Relaxed structures: CaPtGe

Films of CaPtGe with (001) faces were cut to different thicknesses. Each has the bulk's composition, and bare surfaces. Indices refer to the conventional cell of the ordered crystal (P21/c). The in-plane lattice was held at the bulk's, and all atoms relaxed.

CaPtGe (P21/c), relaxed in PBEsol:
{"group": "P2_1/c", "cell": {"a": 5.975, "b": 5.81, "c": 7.835, "beta": 117.16}, "sites": [["Ca", "4e", 0.2089, 0.631, 0.8849], ["Ge", "4e", 0.2201, 0.128, 0.0448], ["Pt", "4e", 0.3829, 0.1009, 0.8078]]}

The (001) surface of CaPtGe (P21/c), 3.5 Å film, relaxed in r2SCAN:
6
Lattice="6.0503 0 0 0 5.9246 0 0 0 15.6805" pbc="T T F"
Pt 5.322 0.96 6.742
Ca 4.109 3.793 6.877
Ge 1.138 5.189 7.219
Ge 3.722 0.736 8.462
Ca 0.751 2.132 8.804
Pt 5.588 4.965 8.938

The (001) surface of CaPtGe (P21/c), 3.5 Å film, relaxed in PBEsol:
6
Lattice="5.975 0 0 0 5.8103 0 0 0 15.6805" pbc="T T F"
Pt 5.325 0.955 6.757
Ca 4.086 3.678 6.823
Ge 1.201 5.117 7.305
Ge 3.598 0.693 8.376
Ca 0.714 2.132 8.857
Pt 5.45 4.855 8.923

The (001) surface of CaPtGe (P21/c), 7.0 Å film, relaxed in r2SCAN:
12
Lattice="6.0503 0 0 0 5.9246 0 0 0 19.1654" pbc="T T F"
Pt 5.531 0.751 6.691
Ca 4.109 3.743 6.955
Ge 1.375 5.21 7.336
Ge 3.647 0.756 8.138
Ca 0.719 2.185 8.762
Pt 5.606 5.129 9.075
Pt 3.494 2.167 10.091
Ca 2.331 5.147 10.404
Ge 5.453 3.718 11.028
Ge 1.675 2.248 11.829
Ca 4.992 0.781 12.211
Pt 3.57 3.713 12.474

The (001) surface of CaPtGe (P21/c), 7.0 Å film, relaxed in PBEsol:
12
Lattice="5.975 0 0 0 5.8103 0 0 0 19.1654" pbc="T T F"
Pt 5.44 0.724 6.671
Ca 4.08 3.676 6.927
Ge 1.332 5.092 7.364
Ge 3.533 0.75 8.086
Ca 0.687 2.135 8.772
Pt 5.47 5.054 9.115
Pt 3.517 2.149 10.05
Ca 2.325 5.04 10.393
Ge 5.454 3.656 11.079
Ge 1.681 2.187 11.801
Ca 4.907 0.771 12.239
Pt 3.547 3.629 12.494

The (001) surface of CaPtGe (P21/c), 10.5 Å film, relaxed in r2SCAN:
18
Lattice="6.0503 0 0 0 5.9246 0 0 0 22.6504" pbc="T T F"
Pt 5.484 0.66 6.703
Ca 4.055 3.746 7.038
Ge 1.36 5.217 7.417
Ge 3.574 0.776 8.124
Ca 0.748 2.197 8.685
Pt 5.552 5.225 9.144
Pt 3.621 2.323 10.006
Ca 2.308 5.148 10.485
Ge 5.473 3.707 10.991
Ge 1.818 2.217 11.659
Ca 4.983 0.777 12.165
Pt 3.669 3.602 12.645
Pt 1.739 0.699 13.506
Ca 0.492 3.727 13.965
Ge 3.717 5.148 14.526
Ge 5.93 0.707 15.234
Ca 3.235 2.178 15.613
Pt 1.806 5.265 15.947

The (001) surface of CaPtGe (P21/c), 10.5 Å film, relaxed in PBEsol:
18
Lattice="5.975 0 0 0 5.8103 0 0 0 22.6504" pbc="T T F"
Pt 5.371 0.666 6.673
Ca 3.999 3.681 6.985
Ge 1.29 5.117 7.426
Ge 3.466 0.775 8.096
Ca 0.684 2.16 8.688
Pt 5.401 5.127 9.16
Pt 3.597 2.305 9.982
Ca 2.277 5.055 10.476
Ge 5.432 3.646 11.041
Ge 1.768 2.164 11.609
Ca 4.922 0.755 12.174
Pt 3.603 3.506 12.669
Pt 1.798 0.683 13.491
Ca 0.54 3.65 13.962
Ge 3.734 5.035 14.555
Ge 5.91 0.693 15.224
Ca 3.201 2.129 15.665
Pt 1.829 5.144 15.978

The (001) surface of CaPtGe (P21/c), 13.9 Å film, relaxed in r2SCAN:
24
Lattice="6.0503 0 0 0 5.9246 0 0 0 26.1353" pbc="T T F"
Pt 5.51 0.687 6.699
Ca 4.102 3.75 6.989
Ge 1.394 5.242 7.401
Ge 3.626 0.773 8.147
Ca 0.775 2.202 8.673
Pt 5.606 5.177 9.133
Pt 3.647 2.338 10.014
Ca 2.326 5.143 10.481
Ge 5.51 3.688 11.008
Ge 1.832 2.205 11.662
Ca 5.009 0.76 12.113
Pt 3.684 3.583 12.654
Pt 1.796 0.62 13.481
Ca 0.471 3.722 14.022
Ge 3.648 5.167 14.473
Ge 6.021 0.726 15.127
Ca 3.154 2.18 15.655
Pt 1.834 5.3 16.122
Pt 5.924 2.215 17.002
Ca 4.705 5.165 17.462
Ge 1.854 3.735 17.988
Ge 4.086 2.28 18.734
Ca 1.378 0.788 19.147
Pt 6.021 3.649 19.436

The (001) surface of CaPtGe (P21/c), 13.9 Å film, relaxed in PBEsol:
24
Lattice="5.975 0 0 0 5.8103 0 0 0 26.1353" pbc="T T F"
Pt 5.375 0.676 6.67
Ca 4.011 3.669 6.948
Ge 1.305 5.133 7.41
Ge 3.498 0.762 8.125
Ca 0.69 2.158 8.674
Pt 5.429 5.066 9.141
Pt 3.599 2.33 9.984
Ca 2.261 5.048 10.469
Ge 5.455 3.624 11.059
Ge 1.773 2.151 11.62
Ca 4.907 0.74 12.116
Pt 3.601 3.504 12.67
Pt 1.811 0.599 13.466
Ca 0.505 3.645 14.02
Ge 3.639 5.057 14.515
Ge 5.932 0.719 15.077
Ca 3.151 2.143 15.667
Pt 1.813 5.235 16.151
Pt 5.958 2.161 16.994
Ca 4.722 5.063 17.461
Ge 1.914 3.667 18.01
Ge 4.107 2.227 18.725
Ca 1.401 0.764 19.188
Pt 0.037 3.581 19.466
